Relaxed structures: Y4MnCuTi2O12

Biaxial strain was applied to Y4MnCuTi2O12 in the (001) plane. Positive strain is tensile. Indices refer to the conventional cell of the ordered crystal (P-1). The atoms and the rest of the lattice relaxed, so that the only stress is the imposed one.

Y4MnCuTi2O12 (P-1), spin-polarized, relaxed in PBE (VASP):
{"group": "P-1", "cell": {"a": 5.334, "b": 5.765, "c": 7.606, "alpha": 90.14, "beta": 91.11, "gamma": 92.18}, "sites": [["Cu", "1b", 0, 0, 0.5], ["Mn", "1a", 0, 0, 0], ["O", "2i", 0.1256, 0.9598, 0.234], ["O", "2i", 0.2021, 0.6645, 0.5535], ["O", "2i", 0.2089, 0.6758, 0.9327], ["O", "2i", 0.3099, 0.2001, 0.9354], ["O", "2i", 0.3311, 0.2014, 0.5565], ["O", "2i", 0.3813, 0.4552, 0.2461], ["Ti", "1e", 0.5, 0.5, 0], ["Ti", "1h", 0.5, 0.5, 0.5], ["Y", "2i", 0.0136, 0.4119, 0.7398], ["Y", "2i", 0.4716, 0.9296, 0.7419]]}

Y4MnCuTi2O12 (P-1), -1.5% biaxial strain in the (001) plane, spin-polarized, relaxed in PBE (VASP):
{"group": "P-1", "cell": {"a": 5.253, "b": 5.678, "c": 7.726, "alpha": 90.13, "beta": 91.11, "gamma": 92.17}, "sites": [["Cu", "1b", 0, 0, 0.5], ["Mn", "1a", 0, 0, 0], ["O", "2i", 0.1256, 0.9615, 0.2303], ["O", "2i", 0.201, 0.6695, 0.5535], ["O", "2i", 0.2072, 0.6791, 0.931], ["O", "2i", 0.3096, 0.2013, 0.9341], ["O", "2i", 0.3265, 0.2019, 0.5579], ["O", "2i", 0.3826, 0.4564, 0.2462], ["Ti", "1e", 0.5, 0.5, 0], ["Ti", "1h", 0.5, 0.5, 0.5], ["Y", "2i", 0.0165, 0.4131, 0.7391], ["Y", "2i", 0.4683, 0.9306, 0.7422]]}

Y4MnCuTi2O12 (P-1), -3% biaxial strain in the (001) plane, spin-polarized, relaxed in PBE (VASP):
{"group": "P-1", "cell": {"a": 5.174, "b": 5.592, "c": 7.864, "alpha": 90.07, "beta": 91.09, "gamma": 92.18}, "sites": [["Cu", "1b", 0, 0, 0.5], ["Mn", "1a", 0, 0, 0], ["O", "2i", 0.1248, 0.9629, 0.2267], ["O", "2i", 0.1997, 0.6744, 0.5536], ["O", "2i", 0.205, 0.6817, 0.9296], ["O", "2i", 0.3102, 0.2017, 0.9335], ["O", "2i", 0.3225, 0.2024, 0.5599], ["O", "2i", 0.3843, 0.4575, 0.2466], ["Ti", "1e", 0.5, 0.5, 0], ["Ti", "1h", 0.5, 0.5, 0.5], ["Y", "2i", 0.0194, 0.4147, 0.7389], ["Y", "2i", 0.4656, 0.9316, 0.7431]]}

Y4MnCuTi2O12 (P-1), -4.5% biaxial strain in the (001) plane, spin-polarized, relaxed in PBE (VASP):
{"group": "P-1", "cell": {"a": 5.094, "b": 5.505, "c": 8.024, "alpha": 90.01, "beta": 90.94, "gamma": 92.18}, "sites": [["Cu", "1b", 0, 0, 0.5], ["Mn", "1a", 0, 0, 0], ["O", "2i", 0.1228, 0.9646, 0.2231], ["O", "2i", 0.1984, 0.6789, 0.5547], ["O", "2i", 0.2027, 0.6835, 0.9289], ["O", "2i", 0.3113, 0.2012, 0.9331], ["O", "2i", 0.3196, 0.2025, 0.5625], ["O", "2i", 0.3862, 0.4589, 0.2472], ["Ti", "1e", 0.5, 0.5, 0], ["Ti", "1h", 0.5, 0.5, 0.5], ["Y", "2i", 0.0225, 0.4166, 0.7394], ["Y", "2i", 0.4637, 0.9327, 0.744]]}

Y4MnCuTi2O12 (P-1), -4.5% biaxial strain in the (001) plane, other dimensions held, spin-polarized, relaxed in PBE (VASP):
{"group": "P-1", "cell": {"a": 5.094, "b": 5.505, "c": 7.606, "alpha": 90.14, "beta": 91.06, "gamma": 92.18}, "sites": [["Cu", "1b", 0, 0, 0.5], ["Mn", "1a", 0, 0, 0], ["O", "2i", 0.119, 0.9713, 0.2335], ["O", "2i", 0.1946, 0.6741, 0.5532], ["O", "2i", 0.1971, 0.6814, 0.9362], ["O", "2i", 0.3136, 0.1983, 0.9364], ["O", "2i", 0.3262, 0.1999, 0.5573], ["O", "2i", 0.3876, 0.4595, 0.2465], ["Ti", "1e", 0.5, 0.5, 0], ["Ti", "1h", 0.5, 0.5, 0.5], ["Y", "2i", 0.0165, 0.4124, 0.7404], ["Y", "2i", 0.4659, 0.9301, 0.7429]]}
